Relaxed structures: Pb8S5Se3

In Pb8S5Se3, one Se atom in 6 (site 1 of 2) was replaced by Te, I or Bi. All runs used one cell of 32 atoms, in which the atoms and the lattice relaxed.

Pb8S5Se3 (P-1), relaxed in PBEsol:
{"group": "P-1", "cell": {"a": 4.228, "b": 9.463, "c": 11.186, "alpha": 90.01, "beta": 100.81, "gamma": 102.81}, "sites": [["Pb", "2i", 0.1248, 0.0659, 0.184], ["Pb", "2i", 0.1309, 0.5685, 0.6925], ["Pb", "2i", 0.3681, 0.1805, 0.556], ["Pb", "2i", 0.3726, 0.687, 0.0581], ["S", "1d", 0.5, 0, 0], ["S", "2i", 0.2503, 0.378, 0.1232], ["S", "2i", 0.2526, 0.876, 0.63], ["Se", "1h", 0.5, 0.5, 0.5], ["Se", "2i", 0.0017, 0.7519, 0.2517]]}

Pb8S5Se3 (P-1), relaxed in r2SCAN0:
{"group": "P-1", "cell": {"a": 4.265, "b": 9.538, "c": 11.284, "alpha": 85.17, "beta": 79.15, "gamma": 77.09}, "sites": [["Pb", "2i", 0.0601, 0.0649, 0.8157], ["Pb", "2i", 0.1882, 0.181, 0.443], ["Pb", "2i", 0.3145, 0.3134, 0.0578], ["Pb", "2i", 0.4383, 0.4313, 0.692], ["S", "1d", 0.5, 0, 0], ["S", "2i", 0.1272, 0.6224, 0.1232], ["S", "2i", 0.377, 0.8757, 0.3704], ["Se", "1g", 0, 0.5, 0.5], ["Se", "2i", 0.2497, 0.752, 0.7487]]}

Pb8S5Se3 (P-1), relaxed in HSE06:
{"group": "P-1", "cell": {"a": 4.273, "b": 9.557, "c": 11.306, "alpha": 85.17, "beta": 79.14, "gamma": 77.09}, "sites": [["Pb", "2i", 0.06, 0.0651, 0.8157], ["Pb", "2i", 0.1882, 0.1809, 0.4431], ["Pb", "2i", 0.3145, 0.3134, 0.0578], ["Pb", "2i", 0.4383, 0.4313, 0.6921], ["S", "1d", 0.5, 0, 0], ["S", "2i", 0.1271, 0.6226, 0.1233], ["S", "2i", 0.377, 0.8758, 0.3705], ["Se", "1g", 0, 0.5, 0.5], ["Se", "2i", 0.2498, 0.7518, 0.7487]]}

Te substituting for Se (site 1 of 2) in Pb8S5Se3 (P-1), 1 in 6, relaxed in PBEsol:
32
Lattice="-0.0083 -8.4831 0.0061 -9.2649 -2.1298 0.0077 -0.4781 2.1283 -11.0196" pbc="T T T"
Pb -6.813 -6.356 -10.36
Pb -6.83 -2.124 -10.359
S -3.925 -6.354 -9.646
S -3.938 -2.122 -9.571
Pb -1.002 -6.354 -9.013
Pb -0.991 -2.111 -9
Se -7.331 -8.482 -8.234
Se -7.33 -4.247 -8.243
Pb -4.354 -4.244 -7.61
Pb -4.335 0.009 -7.593
S -1.444 -4.244 -7.038
S -1.447 0.002 -6.948
Pb -7.853 -6.363 -6.127
Pb -7.871 -2.123 -6.117
Se -4.905 -6.369 -5.475
Se -4.872 -2.121 -5.492
Pb -1.884 -6.299 -4.958
Pb -1.868 -2.176 -4.957
S -8.359 -8.49 -4.108
S -8.288 -4.241 -4.074
Pb -5.521 -8.483 -3.388
Pb -5.408 -4.248 -3.37
Se -2.418 -4.241 -2.767
Te -2.425 -0.004 -2.781
Pb -8.763 -6.357 -2.019
Pb -8.659 -2.134 -1.998
S -5.821 -6.365 -1.34
S -5.761 -2.137 -1.325
Pb -2.957 -6.31 -0.566
Pb -2.947 -2.178 -0.565
S -9.259 -8.488 0.003
S -9.229 -4.255 -0.028

Te substituting for Se (site 1 of 2) in Pb8S5Se3 (P-1), 1 in 6, relaxed in r2SCAN:
32
Lattice="-0.0055 -8.5874 0.006 -9.3764 -2.1529 0.0052 -0.4876 2.1544 -11.1558" pbc="T T T"
S -9.856 -6.434 -11.122
Pb -6.897 -6.431 -10.506
Pb -6.931 -2.159 -10.501
S -3.969 -6.429 -9.749
S -3.972 -2.141 -9.677
Pb -1.014 -6.418 -9.142
Pb -0.998 -2.166 -9.115
Se -7.418 -8.582 -8.324
Se -7.415 -4.289 -8.344
Pb -4.411 -4.296 -7.719
Pb -4.389 0.004 -7.701
S -1.462 -4.285 -7.118
S -1.465 0.004 -6.998
Pb -7.937 -6.451 -6.224
Pb -7.974 -2.145 -6.22
Se -4.928 -2.144 -5.551
Se -4.965 -6.441 -5.537
Pb -1.897 -6.39 -5.022
Pb -1.906 -2.193 -5.024
S -8.449 -8.575 -4.17
S -8.381 -4.29 -4.1
Pb -5.585 -8.588 -3.451
Pb -5.473 -4.306 -3.435
Se -2.445 -4.289 -2.778
Te -2.451 0.003 -2.802
Pb -8.885 -6.428 -2.068
Pb -8.77 -2.191 -2.036
S -5.89 -6.44 -1.343
S -5.829 -2.154 -1.33
Pb -3.004 -6.384 -0.584
Pb -3.008 -2.21 -0.584
S -9.318 -4.29 -0.031

Te substituting for Se (site 1 of 2) in Pb8S5Se3 (P-1), 1 in 6, relaxed in r2SCAN0:
32
Lattice="-0.0002 -8.5584 -0.0017 -9.3352 -2.1398 0.0025 -0.4878 2.1374 -11.1246" pbc="T T T"
S -0.498 -4.298 -11.097
Pb -6.845 -6.406 -10.482
Pb -6.9 -2.154 -10.469
S -3.966 -6.424 -9.743
S -3.955 -2.143 -9.657
Pb -0.993 -6.384 -9.121
Pb -0.99 -2.176 -9.072
Se -7.391 -8.567 -8.317
Se -7.385 -4.275 -8.339
Pb -4.391 -4.278 -7.697
Pb -4.358 -0.003 -7.674
S -1.462 -4.267 -7.119
S -1.469 -0.018 -6.973
Pb -7.887 -6.429 -6.201
Pb -7.933 -2.128 -6.21
Se -4.947 -6.424 -5.532
Se -4.912 -2.147 -5.549
Pb -1.875 -6.372 -4.996
Pb -1.892 -2.182 -5.006
S -8.41 -8.535 -4.191
S -8.351 -4.294 -4.094
Pb -5.553 -8.547 -3.445
Pb -5.436 -4.288 -3.427
Se -2.44 -4.284 -2.778
Te -2.443 0.002 -2.8
Pb -8.837 -6.382 -2.072
Pb -8.734 -2.189 -2.012
S -5.875 -6.427 -1.359
S -5.802 -2.143 -1.334
Pb -2.969 -6.358 -0.582
Pb -3.003 -2.195 -0.578
S -9.268 -4.255 -0.058

Te substituting for Se (site 1 of 2) in Pb8S5Se3 (P-1), 1 in 6, relaxed in HSE06:
32
Lattice="-0.0003 -8.5735 -0.0015 -9.3508 -2.1437 0.0013 -0.4901 2.1415 -11.1373" pbc="T T T"
S -0.49 -4.294 -11.131
Pb -6.865 -6.426 -10.491
Pb -6.907 -2.154 -10.483
S -3.964 -6.431 -9.757
S -3.966 -2.145 -9.675
Pb -1 -6.414 -9.12
Pb -0.994 -2.163 -9.085
Se -7.399 -8.576 -8.335
Se -7.397 -4.285 -8.343
Pb -4.394 -4.288 -7.704
Pb -4.372 -0.006 -7.682
S -1.462 -4.279 -7.111
S -1.469 -0.009 -7.003
Pb -7.908 -6.436 -6.209
Pb -7.945 -2.142 -6.206
Se -4.922 -2.146 -5.558
Se -4.948 -6.432 -5.543
Pb -1.885 -6.379 -5.004
Pb -1.891 -2.196 -5.007
S -8.424 -8.561 -4.175
S -8.367 -4.293 -4.119
Pb -5.562 -8.565 -3.448
Pb -5.451 -4.297 -3.427
Se -2.445 -4.288 -2.792
Te -2.451 0.002 -2.804
Pb -8.85 -6.409 -2.063
Pb -8.75 -2.175 -2.019
S -5.885 -6.43 -1.365
S -5.824 -2.146 -1.341
Pb -2.977 -6.377 -0.58
Pb -2.995 -2.197 -0.579
S -9.302 -4.274 -0.039

I substituting for Se (site 1 of 2) in Pb8S5Se3 (P-1), 1 in 6, relaxed in PBEsol:
32
Lattice="-0.0814 -8.4805 -0.0056 -9.3153 -2.2092 0.0277 -0.4341 2.1082 -11.0355" pbc="T T T"
Pb -6.86 -6.422 -10.369
Pb -6.862 -2.204 -10.358
S -3.968 -6.406 -9.659
S -3.949 -2.166 -9.594
Pb -1.03 -6.388 -9.075
Pb -0.956 -2.112 -9.042
Se -7.411 -8.556 -8.242
Se -7.372 -4.316 -8.237
Pb -4.417 -4.308 -7.601
Pb -4.341 -0.028 -7.574
S -1.463 -4.258 -7.029
S -1.435 -0.02 -6.955
Pb -7.893 -6.431 -6.134
Pb -7.9 -2.209 -6.119
Se -4.936 -6.415 -5.481
Se -4.887 -2.169 -5.488
Pb -1.918 -6.252 -5.072
Pb -1.859 -2.262 -5.06
S -8.449 -8.569 -4.072
S -8.351 -4.32 -4.063
Pb -5.712 -8.523 -3.417
Pb -5.446 -4.304 -3.366
Se -2.46 -4.267 -2.77
I -2.425 -0.027 -2.78
Pb -8.853 -6.435 -2.024
Pb -8.587 -2.219 -1.958
S -5.895 -6.417 -1.337
S -5.819 -2.176 -1.326
Pb -3.039 -6.271 -0.495
Pb -2.977 -2.271 -0.481
S -9.374 -8.57 0.017
S -9.331 -4.329 0.011

I substituting for Se (site 1 of 2) in Pb8S5Se3 (P-1), 1 in 6, relaxed in r2SCAN:
32
Lattice="-0.076 -8.5861 -0.0063 -9.4342 -2.2296 0.0249 -0.4449 2.1341 -11.1844" pbc="T T T"
S -9.892 -2.243 -11.159
S -9.915 -6.523 -11.139
Pb -6.957 -6.498 -10.522
Pb -6.965 -2.235 -10.509
S -4.008 -6.477 -9.776
S -3.997 -2.188 -9.741
Pb -1.045 -6.46 -9.217
Pb -0.956 -2.156 -9.182
Se -7.498 -8.651 -8.344
Se -7.466 -4.364 -8.35
Pb -4.479 -4.364 -7.714
Pb -4.407 -0.026 -7.679
S -1.486 -4.309 -7.095
S -1.449 -0.01 -7.02
Pb -7.984 -6.513 -6.243
Pb -8.017 -2.232 -6.221
Se -4.993 -6.487 -5.569
Se -4.943 -2.19 -5.561
Pb -1.937 -6.338 -5.155
Pb -1.901 -2.287 -5.138
S -8.531 -8.668 -4.126
S -8.436 -4.359 -4.098
Pb -5.782 -8.628 -3.483
Pb -5.513 -4.358 -3.425
Se -2.481 -4.311 -2.785
I -2.452 -0.022 -2.806
Pb -8.993 -6.51 -2.073
Pb -8.685 -2.263 -2.007
S -5.955 -6.481 -1.339
S -5.909 -2.2 -1.35
Pb -3.104 -6.342 -0.501
Pb -3.025 -2.306 -0.487

I substituting for Se (site 1 of 2) in Pb8S5Se3 (P-1), 1 in 6, relaxed in HSE06:
32
Lattice="-0.0046 -8.5805 -0.0033 -9.3825 -2.1502 0.0112 -0.4782 2.1406 -11.1877" pbc="T T T"
S -9.852 -6.417 -11.152
S -9.858 -2.156 -11.169
Pb -6.891 -6.434 -10.53
Pb -6.935 -2.174 -10.522
S -3.958 -6.428 -9.786
S -3.971 -2.148 -9.755
Pb -0.999 -6.46 -9.206
Pb -0.946 -2.156 -9.185
Se -7.413 -8.577 -8.357
Se -7.414 -4.295 -8.361
Pb -4.435 -4.326 -7.722
Pb -4.392 0.01 -7.682
S -1.46 -4.288 -7.087
S -1.462 0.022 -7.023
Pb -7.909 -6.447 -6.261
Pb -7.971 -2.165 -6.231
Se -4.93 -6.436 -5.581
Se -4.922 -2.139 -5.571
Pb -1.881 -6.322 -5.161
Pb -1.877 -2.275 -5.124
S -8.431 -8.589 -4.137
S -8.381 -4.276 -4.112
Pb -5.697 -8.575 -3.492
Pb -5.46 -4.307 -3.43
I -2.458 -8.575 -2.816
Se -2.447 -4.276 -2.79
Pb -8.906 -6.448 -2.075
Pb -8.642 -2.206 -2.029
S -5.895 -6.422 -1.352
S -5.883 -2.15 -1.361
Pb -3.038 -6.316 -0.499
Pb -2.995 -2.282 -0.497

Bi substituting for Se (site 1 of 2) in Pb8S5Se3 (P-1), 1 in 6, spin-polarized, relaxed in PBEsol:
32
Lattice="-0.004 -8.4651 0.0042 -9.2412 -2.1206 -0.0008 -0.4875 2.1216 -11.0115" pbc="T T T"
Pb -6.807 -6.342 -10.357
Pb -6.821 -2.121 -10.357
S -3.925 -6.353 -9.617
S -3.924 -2.097 -9.55
Pb -1.012 -6.339 -8.994
Pb -1.009 -2.11 -8.986
Se -7.318 -8.464 -8.238
Se -7.317 -4.233 -8.244
Pb -4.338 -4.23 -7.618
Pb -4.327 0.001 -7.606
S -1.454 -4.247 -7.055
S -1.45 0.007 -6.969
Pb -7.84 -6.344 -6.13
Pb -7.853 -2.119 -6.129
Se -4.9 -6.339 -5.487
Se -4.876 -2.127 -5.489
Pb -1.867 -6.303 -4.918
Pb -1.87 -2.16 -4.926
S -8.334 -8.452 -4.13
S -8.259 -4.238 -4.09
Pb -5.487 -8.478 -3.374
Pb -5.398 -4.25 -3.39
Se -2.416 -4.233 -2.761
Bi -2.429 -0.001 -2.782
Pb -8.727 -6.33 -2.015
Pb -8.66 -2.111 -2.016
S -5.819 -6.349 -1.337
S -5.749 -2.135 -1.315
Pb -2.929 -6.314 -0.593
Pb -2.951 -2.148 -0.604
S -9.221 -8.458 -0.016
S -9.192 -4.251 -0.027

Bi substituting for Se (site 1 of 2) in Pb8S5Se3 (P-1), 1 in 6, spin-polarized, relaxed in r2SCAN:
32
Lattice="-0.0028 -8.5716 0.0025 -9.356 -2.1459 -0.001 -0.4936 2.1459 -11.1504" pbc="T T T"
Pb -6.916 -6.42 -10.48
Pb -6.93 -2.152 -10.486
S -3.96 -6.434 -9.749
S -3.952 -2.121 -9.664
Pb -1.029 -6.413 -9.082
Pb -1.025 -2.146 -9.077
Se -7.399 -8.571 -8.355
Se -7.399 -4.287 -8.363
Pb -4.393 -4.28 -7.716
Pb -4.382 -0.008 -7.705
S -1.471 -4.303 -7.163
S -1.459 0.007 -7.061
Pb -7.92 -6.425 -6.206
Pb -7.955 -2.146 -6.208
Se -4.964 -6.417 -5.56
Se -4.926 -2.154 -5.567
Pb -1.908 -2.188 -4.959
Pb -1.873 -6.386 -4.948
S -8.429 -8.562 -4.215
S -8.349 -4.29 -4.155
Pb -5.546 -8.581 -3.42
Pb -5.479 -4.311 -3.45
Se -2.434 -4.286 -2.799
Bi -2.453 0 -2.81
Pb -8.851 -6.403 -2.021
Pb -8.781 -2.145 -2.022
S -5.877 -6.427 -1.364
S -5.814 -2.157 -1.336
Pb -2.997 -6.402 -0.601
Pb -3.035 -2.167 -0.614
S -9.273 -4.304 -0.053
S -9.319 -8.563 -0.026
